Relaxed structures: Ni4InSn6

Films of Ni4InSn6 with (001) faces were cut to different thicknesses. Each has the bulk's composition, and bare surfaces. Indices refer to the conventional cell of the ordered crystal (I-42m). The in-plane lattice was held at the bulk's, and all atoms relaxed.

The (001) surface of Ni4InSn6 (I-42m), 4.7 Å film, relaxed in r2SCAN:
11
Lattice="6.7676 0 0 0 6.7676 0 0 0 17.0549" pbc="T T F"
Sn 5.71 1.058 6.479
Sn 1.058 5.71 6.479
Ni 1.166 1.166 7.989
Ni 5.602 5.602 7.989
Sn 3.384 0 8.527
Sn 0 3.384 8.527
In 3.384 3.384 8.527
Ni 5.602 1.166 9.066
Ni 1.166 5.602 9.066
Sn 1.058 1.058 10.576
Sn 5.71 5.71 10.576

The (001) surface of Ni4InSn6 (I-42m), 4.7 Å film, relaxed in PBEsol:
11
Lattice="6.7068 0 0 0 6.7068 0 0 0 17.0549" pbc="T T F"
Sn 5.642 1.065 6.492
Sn 1.065 5.642 6.492
Ni 1.154 1.154 7.973
Ni 5.553 5.553 7.973
Sn 3.353 0 8.527
Sn 0 3.353 8.527
In 3.353 3.353 8.527
Ni 5.553 1.154 9.082
Ni 1.154 5.553 9.082
Sn 1.065 1.065 10.563
Sn 5.642 5.642 10.563

The (001) surface of Ni4InSn6 (I-42m), 9.4 Å film, relaxed in r2SCAN:
22
Lattice="6.7676 0 0 0 6.7676 0 0 0 21.7392" pbc="T T F"
Sn 5.745 1.023 6.562
Sn 1.023 5.745 6.562
In 3.384 3.384 7.547
Ni 1.326 1.326 8.044
Ni 5.441 5.441 8.044
Sn 3.384 0 8.369
Sn 0 3.384 8.369
Ni 5.834 0.934 9.313
Ni 0.934 5.834 9.313
Sn 1.25 1.25 10.642
Sn 5.518 5.518 10.642
Sn 4.633 2.134 11.097
Sn 2.134 4.633 11.097
Ni 2.45 2.45 12.426
Ni 4.318 4.318 12.426
Sn 3.384 0 13.371
Sn 0 3.384 13.371
Ni 4.71 2.058 13.695
Ni 2.058 4.71 13.695
In 0 0 14.192
Sn 2.361 2.361 15.177
Sn 4.406 4.406 15.177

The (001) surface of Ni4InSn6 (I-42m), 9.4 Å film, relaxed in PBEsol:
22
Lattice="6.7068 0 0 0 6.7068 0 0 0 21.7392" pbc="T T F"
Sn 5.684 1.023 6.577
Sn 1.023 5.684 6.577
In 3.353 3.353 7.675
Ni 1.316 1.316 8.055
Ni 5.391 5.391 8.055
Sn 3.353 0 8.404
Sn 0 3.353 8.404
Ni 5.783 0.924 9.293
Ni 0.924 5.783 9.293
Sn 1.225 1.225 10.674
Sn 5.482 5.482 10.674
Sn 4.578 2.129 11.065
Sn 2.129 4.578 11.065
Ni 2.429 2.429 12.446
Ni 4.277 4.277 12.446
Sn 3.353 0 13.335
Sn 0 3.353 13.335
Ni 4.669 2.038 13.684
Ni 2.038 4.669 13.684
In 0 0 14.064
Sn 2.331 2.331 15.162
Sn 4.376 4.376 15.162
